Computed properties of CsIrO2 (R-3m)

CsIrO2 was derived from CsIrS2 (R-3m) by replacing S by O.

Method
We optimised the atoms and lattice with plane-wave r2SCAN in our DFT code, keeping the symmetry. We then ran the hybrid HSE06 (VASP) and RPA@r2SCAN (VASP) on the result. For comparison we relaxed it with PBEsol (our DFT code).

Computing times, on virtual CPUs of a shared AMD EPYC server
Method | k-points | One run
r2SCAN (our DFT code) | 10×10×10 | 32 s on 1 CPU
PBEsol (our DFT code) | 10×10×10 | 24 s on 1 CPU
MGGAC (VASP) | 10×10×10 | not given
mBJ (VASP) | 10×10×10 | not given
HSE06 (VASP) | 6×6×6 | not given
DD-RSH-CAM (our DFT code) | 6×6×6 | 47 s on 1 CPU
RPA@r2SCAN (VASP) | n/a | not given
One run is the wall time to compute the 4-atom cell from scratch, at fixed geometry with those k-points, plus any analysis of its bands, orbitals and charges, which differs between methods. One run of DD-RSH-CAM (our DFT code) leaves out the run for its permittivity. The RPA's time for a cell covers about twenty starts of its program, on the primitive cell and several k-meshes, which count as one run.

Spin-orbit coupling is left out of the properties listed below, though the crystal holds Ir. The RPA's numerical error is about 5 meV per atom in a crystal with a clear gap and 15 in one without, or at times three times that, so it doesn't resolve smaller differences.

Properties
Property | Method and value
Band gap (eV) | r2SCAN gives 1.73, HSE06 gives 2.93, PBEsol gives 1.31
Formation energy (eV/atom) | r2SCAN gives −0.945, PBEsol gives −0.866, RPA@r2SCAN gives −0.965
Volume per atom (Å³) | r2SCAN gives 15.03, PBEsol gives 14.58
Mean static permittivity | r2SCAN gives 11.2, PBEsol gives 12.5
Bulk modulus (GPa) | PBEsol gives 130
Harmonic-mean electron mass (m_e) | r2SCAN gives 0.872, PBEsol gives 0.795
Long-wavelength refractive index | r2SCAN gives 2.56, PBEsol gives 2.77

In r2SCAN the gap is indirect; the valence edge is mainly Ir d and O p; the conduction edge is mainly Ir d.

Stability
At 0 K, r2SCAN finds no imaginary vibration at the zone centre.

Structure
The crystal is trigonal (R-3m). Its primitive cell in POSCAR format:
CsIrO2
1.0
1.6853 2.919 0
-1.6853 2.919 0
0 -1.946 6.1105
O Cs Ir
2 1 1
Direct
0.2121 0.2121 0.6362
0.7879 0.7879 0.3638
0 0 0
0.5 0.5 0.5